Crystal record: Mn5Cr6VO16 (P1)

The starting structure is that of Cr3Mn3O8 (Cm), with the Mn on one of its sites replaced by V.

VASP relaxed the atoms and the lattice in PBE+U, with PBE PAW potentials (O, V_pv, Cr_pv, Mn_pv), a 520 eV cutoff, Gaussian smearing of 0.05 eV, U = 3.25 eV on V d, U = 3.7 eV on Cr d, U = 3.9 eV on Mn d and 5×5×2 k-points along the computed cell's own vectors. r2SCAN was run once at that geometry, with no U, from the same starting spins. Its potential for Cr has the 3p shell in the core. The spins are collinear and spin–orbit coupling is left out, so no moment has an orbital part. An atom's moment is the part within a sphere round it, so the atoms' moments needn't add up to the cell's. In a test, such moments on V to Ni lay typically 0.2 to 0.4 μB from measured ordered moments. In a test, a search of spin orders like the one below ended with antiparallel spins for three in four known antiferromagnets, and with parallel ones for seven in eight ferromagnets.

Computing times, on virtual CPUs of a shared server
Method | k-points | Work | Runs | Total CPU time
PBE+U (VASP) | 5×5×2 | 1 cell of 28 atoms, relaxed | 7 | 8.1 h
r2SCAN (VASP) | 5×5×2 | 1 cell of 28 atoms, fixed geometry | 1 | 2.7 h
A total includes any relaxation, mostly from another method's geometry, and further runs for band edges, spin states, other properties or references, whose cells and meshes can differ.

The PBE+U formation energy is against the pure elements, each relaxed by the same method but with no U on V, Cr or Mn. It includes the fitted corrections of Wang et al. (2021) that the Materials Project uses: −0.687 eV for each O, −1.700 eV for each V, −1.999 eV for each Cr and −1.668 eV for each Mn. In a test on known compounds, such values lay typically 0.05 eV per atom from measured enthalpies, and over 0.18 in one case of ten. It doesn't show whether the crystal is stable against other compounds.

The crystal is triclinic (P1). Its 28-atom cell in fractional coordinates:
a, b, c = 6.104, 6.071, 10.659 Å; α, β, γ = 107.81°, 107.37°, 59.63°
O 0.4314 0.4342 0.3028
O 0.9324 0.9414 0.7904
O 0.6909 0.6826 0.0811
O 0.1965 0.1953 0.5825
O 0.2041 0.1964 0.0737
O 0.6999 0.6998 0.5773
O 0.6457 0.1988 0.0682
O 0.1818 0.7016 0.5759
O 0.2054 0.6425 0.0696
O 0.7003 0.1864 0.577
O 0.9154 0.9158 0.295
O 0.4216 0.4284 0.7996
O 0.4581 0.9158 0.2967
O 0.9791 0.4275 0.8071
O 0.9161 0.4524 0.2946
O 0.4202 0.9826 0.8062
V 0.5019 0.5029 0.5021
Cr 0.5614 0.5575 0.1876
Cr 0.067 0.0711 0.6887
Cr 0.0573 0.5545 0.1874
Cr 0.5622 0.0733 0.6882
Cr 0.5578 0.0549 0.1863
Cr 0.0695 0.5659 0.6891
Mn 0.8127 0.8115 0.4364
Mn 0.3135 0.3133 0.9398
Mn 0.1226 0.1189 0.37
Mn 0.6298 0.6314 0.8752
Mn 0.9966 0.9945 0.0014

Spin moments in μB, in the same order of atoms:
PBE+U: 0.03 0.00 0.02 0.02 0.04 0.02 −0.03 0.02 −0.02 0.05 0.04 0.05 0.04 −0.02 0.06 0.00 −1.86 −2.91 −2.94 −2.92 −2.93 2.94 2.94 4.57 3.90 4.55 4.56 −4.57
r2SCAN: 0.02 −0.02 0.02 0.02 0.03 0.03 −0.02 0.03 −0.03 0.04 0.07 0.08 0.07 0.01 0.07 0.01 −1.77 −2.84 −2.87 −2.84 −2.86 2.87 2.87 4.45 3.79 4.42 4.44 −4.44

Net spin moment of the 28-atom cell: PBE+U gives 6.00 μB, r2SCAN gives 6.00 μB
Formation energy: PBE+U gives −2.265 eV/atom
Volume: PBE+U gives 11.41 Å³ per atom

In PBE+U the state given has antiparallel spins that don't cancel, and a gap at the computed k-points. Its spins started with sizes of 3 μB on V, 4 μB on Cr and 5 μB on Mn. The crystal was first relaxed from a start with parallel spins, and two other patterns of signs were then tried at that geometry. The lower lay 7 meV per atom of Cr, Mn or V below the first state, so it was relaxed in its turn and is the one given. The first had parallel spins, with a net moment of 44.00 μB for this cell. So small a difference leaves the true order open. The relaxation kept the symmetry of the atoms and their starting spins. Any distortions of under 0.02 Å were then averaged out. The crystal started in the space group Cm and ended in P1. That change may belong to this one state at 0 K, and need not be seen in a sample.